Relaxed structures: CaPdP

In CaPdP, a fraction x of the Ca atoms was replaced by Sr. Every composition used one cell of 12 atoms with 4 of these sites, and the atoms and the lattice relaxed.

CaPdP (Pmc21), relaxed in r2SCAN (our DFT code):
{"group": "Pmc2_1", "cell": {"a": 4.287, "b": 8.371, "c": 6.624}, "sites": [["Ca", "2a", 0, 0.0848, 0.9971], ["Ca", "2a", 0, 0.3751, 0.5638], ["P", "2b", 0.5, 0.1197, 0.6827], ["P", "2b", 0.5, 0.4261, 0.2591], ["Pd", "2b", 0.5, 0.1573, 0.3139], ["Pd", "2b", 0.5, 0.3354, 0.9339]]}

CaPdP (Pmc21), relaxed in PBEsol (our DFT code):
{"group": "Pmc2_1", "cell": {"a": 4.266, "b": 8.299, "c": 6.552}, "sites": [["Ca", "2a", 0, 0.0852, 0.9975], ["Ca", "2a", 0, 0.3747, 0.5637], ["P", "2b", 0.5, 0.1189, 0.6824], ["P", "2b", 0.5, 0.4265, 0.2595], ["Pd", "2b", 0.5, 0.1565, 0.3145], ["Pd", "2b", 0.5, 0.3342, 0.9329]]}

CaPdP (Pmc21), relaxed in vdW-DF2 (VASP):
{"group": "Pmc2_1", "cell": {"a": 4.314, "b": 8.672, "c": 6.875}, "sites": [["Ca", "2a", 0, 0.0805, 0.9936], ["Ca", "2a", 0, 0.3763, 0.5648], ["P", "2b", 0.5, 0.12, 0.683], ["P", "2b", 0.5, 0.4274, 0.2602], ["Pd", "2b", 0.5, 0.1579, 0.3119], ["Pd", "2b", 0.5, 0.3336, 0.9369]]}

CaPdP (Pmc21), relaxed in r2SCAN+SOC (our DFT code):
{"group": "Pmc2_1", "cell": {"a": 4.287, "b": 8.37, "c": 6.623}, "sites": [["Ca", "2a", 0, 0.085, 0.9974], ["Ca", "2a", 0, 0.375, 0.5638], ["P", "2b", 0.5, 0.1196, 0.6827], ["P", "2b", 0.5, 0.426, 0.2589], ["Pd", "2b", 0.5, 0.1572, 0.314], ["Pd", "2b", 0.5, 0.3355, 0.9337]]}

CaPdP (Pmc21), relaxed in HSE06 (our DFT code):
{"group": "Pmc2_1", "cell": {"a": 4.295, "b": 8.371, "c": 6.612}, "sites": [["Ca", "2a", 0, 0.0836, 0.9958], ["Ca", "2a", 0, 0.3755, 0.5644], ["P", "2b", 0.5, 0.1204, 0.6821], ["P", "2b", 0.5, 0.4263, 0.2602], ["Pd", "2b", 0.5, 0.1581, 0.3124], ["Pd", "2b", 0.5, 0.3356, 0.9357]]}

CaPdP (Pmc21), relaxed in HISS (our DFT code):
{"group": "Pmc2_1", "cell": {"a": 4.278, "b": 8.371, "c": 6.61}, "sites": [["Ca", "2a", 0, 0.0826, 0.9947], ["Ca", "2a", 0, 0.3754, 0.5649], ["P", "2b", 0.5, 0.1206, 0.6818], ["P", "2b", 0.5, 0.4267, 0.2606], ["Pd", "2b", 0.5, 0.1591, 0.3111], ["Pd", "2b", 0.5, 0.3355, 0.9374]]}

SrCa3Pd4P4 (Pmm2), relaxed in PBEsol (our DFT code):
{"group": "Pmm2", "cell": {"a": 4.182, "b": 8.112, "c": 7.039}, "sites": [["Ca", "1b", 0, 0.5, 0.0445], ["Ca", "2g", 0, 0.2502, 0.5406], ["P", "1c", 0.5, 0, 0.7046], ["P", "1d", 0.5, 0.5, 0.7094], ["P", "2h", 0.5, 0.2539, 0.2099], ["Pd", "1c", 0.5, 0, 0.3744], ["Pd", "1d", 0.5, 0.5, 0.3795], ["Pd", "2h", 0.5, 0.2522, 0.8734], ["Sr", "1a", 0, 0, 0.0407]]}

SrCa3Pd4P4 (Pmm2), relaxed in HISS (our DFT code):
{"group": "Pmm2", "cell": {"a": 4.252, "b": 8.151, "c": 7.07}, "sites": [["Ca", "1b", 0, 0.5, 0.0489], ["Ca", "2g", 0, 0.2474, 0.54], ["P", "1c", 0.5, 0, 0.6975], ["P", "1d", 0.5, 0.5, 0.7154], ["P", "2h", 0.5, 0.2591, 0.2106], ["Pd", "1c", 0.5, 0, 0.3647], ["Pd", "1d", 0.5, 0.5, 0.3887], ["Pd", "2h", 0.5, 0.2504, 0.8739], ["Sr", "1a", 0, 0, 0.0366]]}

SrCaPd2P2 (Pmm2), relaxed in PBEsol (our DFT code):
{"group": "Pmm2", "cell": {"a": 4.071, "b": 4.265, "c": 7.061}, "sites": [["Ca", "1a", 0, 0, 0.4606], ["P", "1b", 0, 0.5, 0.7881], ["P", "1d", 0.5, 0.5, 0.2938], ["Pd", "1b", 0, 0.5, 0.1284], ["Pd", "1d", 0.5, 0.5, 0.6213], ["Sr", "1c", 0.5, 0, 0.9572]]}

SrCaPd2P2 (Pmm2), relaxed in vdW-DF2 (VASP):
{"group": "Pmm2", "cell": {"a": 4.255, "b": 4.344, "c": 7.39}, "sites": [["Ca", "1a", 0, 0, 0.4616], ["P", "1b", 0, 0.5, 0.7868], ["P", "1d", 0.5, 0.5, 0.2946], ["Pd", "1b", 0, 0.5, 0.1307], ["Pd", "1d", 0.5, 0.5, 0.6194], ["Sr", "1c", 0.5, 0, 0.9564]]}

SrCaPd2P2 (Pmm2), relaxed in r2SCAN+SOC (our DFT code):
{"group": "Pmm2", "cell": {"a": 4.102, "b": 4.307, "c": 7.124}, "sites": [["Ca", "1a", 0, 0, 0.4606], ["P", "1b", 0, 0.5, 0.7877], ["P", "1d", 0.5, 0.5, 0.2945], ["Pd", "1b", 0, 0.5, 0.1287], ["Pd", "1d", 0.5, 0.5, 0.6209], ["Sr", "1c", 0.5, 0, 0.9572]]}

SrCaPd2P2 (Pmm2), relaxed in HSE06 (our DFT code):
{"group": "Pmm2", "cell": {"a": 4.102, "b": 4.333, "c": 7.095}, "sites": [["Ca", "1a", 0, 0, 0.4612], ["P", "1b", 0, 0.5, 0.7877], ["P", "1d", 0.5, 0.5, 0.2937], ["Pd", "1b", 0, 0.5, 0.1289], ["Pd", "1d", 0.5, 0.5, 0.621], ["Sr", "1c", 0.5, 0, 0.9571]]}

SrCaPd2P2 (Pmm2), relaxed in HISS (our DFT code):
{"group": "Pmm2", "cell": {"a": 4.098, "b": 4.331, "c": 7.085}, "sites": [["Ca", "1a", 0, 0, 0.461], ["P", "1b", 0, 0.5, 0.7876], ["P", "1d", 0.5, 0.5, 0.294], ["Pd", "1b", 0, 0.5, 0.1286], ["Pd", "1d", 0.5, 0.5, 0.6212], ["Sr", "1c", 0.5, 0, 0.9571]]}

Sr3CaPd4P4 (Pmm2), relaxed in PBEsol (our DFT code):
{"group": "Pmm2", "cell": {"a": 4.342, "b": 8.171, "c": 7.082}, "sites": [["Ca", "1b", 0, 0.5, 0.5422], ["P", "1c", 0.5, 0, 0.2076], ["P", "1d", 0.5, 0.5, 0.2123], ["P", "2h", 0.5, 0.2538, 0.7071], ["Pd", "1c", 0.5, 0, 0.8712], ["Pd", "1d", 0.5, 0.5, 0.8758], ["Pd", "2h", 0.5, 0.252, 0.3769], ["Sr", "1a", 0, 0, 0.5396], ["Sr", "2g", 0, 0.2506, 0.0422]]}

Sr3CaPd4P4 (Pmm2), relaxed in HISS (our DFT code):
{"group": "Pmm2", "cell": {"a": 4.453, "b": 8.294, "c": 6.974}, "sites": [["Ca", "1b", 0, 0.5, 0.553], ["P", "1c", 0.5, 0, 0.1747], ["P", "1d", 0.5, 0.5, 0.2383], ["P", "2h", 0.5, 0.2701, 0.716], ["Pd", "1c", 0.5, 0, 0.8273], ["Pd", "1d", 0.5, 0.5, 0.9006], ["Pd", "2h", 0.5, 0.2406, 0.385], ["Sr", "1a", 0, 0, 0.5223], ["Sr", "2g", 0, 0.2497, 0.0414]]}

SrPdP (Amm2), relaxed in PBEsol (our DFT code):
{"group": "Amm2", "cell": {"a": 4.412, "b": 4.099, "c": 7.104}, "sites": [["P", "2b", 0.5, 0, 0.0415], ["Pd", "2b", 0.5, 0, 0.3748], ["Sr", "2a", 0, 0, 0.7084]]}

SrPdP (Amm2), relaxed in vdW-DF2 (VASP):
{"group": "Amm2", "cell": {"a": 4.498, "b": 4.293, "c": 7.449}, "sites": [["P", "2b", 0.5, 0, 0.0417], ["Pd", "2b", 0.5, 0, 0.3748], ["Sr", "2a", 0, 0, 0.7083]]}

SrPdP (Amm2), relaxed in r2SCAN+SOC (our DFT code):
{"group": "Amm2", "cell": {"a": 4.453, "b": 4.134, "c": 7.179}, "sites": [["P", "2b", 0.5, 0, 0.0417], ["Pd", "2b", 0.5, 0, 0.3747], ["Sr", "2a", 0, 0, 0.7084]]}

SrPdP (Amm2), relaxed in HSE06 (our DFT code):
{"group": "Amm2", "cell": {"a": 4.474, "b": 4.134, "c": 7.145}, "sites": [["P", "2b", 0.5, 0, 0.4587], ["Pd", "2b", 0.5, 0, 0.1251], ["Sr", "2a", 0, 0, 0.7915]]}

SrPdP (Amm2), relaxed in HISS (our DFT code):
{"group": "Amm2", "cell": {"a": 4.463, "b": 4.132, "c": 7.134}, "sites": [["P", "2b", 0.5, 0, 0.4587], ["Pd", "2b", 0.5, 0, 0.125], ["Sr", "2a", 0, 0, 0.7916]]}
